K6B2As3P (P1)

This crystal was derived from K3BP2 (C2/c) by replacing 75% of the P by As in an ordered pattern.

Method
The geometry is from r2SCAN (our DFT code, 500 eV cutoff). Single-point runs followed with the hybrid HSE06 (VASP). Values from PBEsol (our DFT code) follow a separate relaxation.

Computing times, on virtual CPUs of a shared AMD EPYC server
Method | k-points | One run
r2SCAN (our DFT code) | 4×4×3 | 1.8 min on 1 CPU
PBEsol (our DFT code) | 4×4×3 | 73 s on 1 CPU
HSE06 (VASP) | 2×2×2 | not given
HISS (our DFT code) | 2×2×2 | 69 s on 1 CPU
One run is the wall time to compute the 12-atom cell from scratch, at fixed geometry with those k-points, plus any analysis of its bands, orbitals and charges, which differs between methods.

The formation energy's elemental references include orthorhombic P.

Properties
Band gap (eV): r2SCAN gives 1.92, HSE06 gives 2.14, PBEsol gives 1.46
Formation energy (eV/atom): r2SCAN gives −0.518, PBEsol gives −0.325
Volume per atom (Å³): r2SCAN gives 30.54, PBEsol gives 29.66
Mean static permittivity: r2SCAN gives 8.7, PBEsol gives 9.7
Bulk modulus (GPa): PBEsol gives 19
Harmonic-mean electron mass (m_e): PBEsol gives 0.570

In r2SCAN the gap is indirect; the valence edge is mainly As p.

Stability
At 0 K, r2SCAN finds no imaginary vibration at the zone centre.

Structure
The crystal is triclinic, P1 (No. 1), with a = 6.555 Å, b = 6.571 Å, c = 9.160 Å, α = 74.4°, β = 74.7°, γ = 86.8°. Its sites are B (0.783, 0.217, 0.750), (0.213, 0.779, 0.246); As (0.349, 0.908, 0.354), (0.645, 0.089, 0.643), (0.911, 0.355, 0.858); P (0.092, 0.646, 0.146); K (0.148, 0.851, 0.753), (0.855, 0.149, 0.250), (0.652, 0.756, 0.022), (0.352, 0.251, 0.983), (0.243, 0.349, 0.480), (0.757, 0.650, 0.515).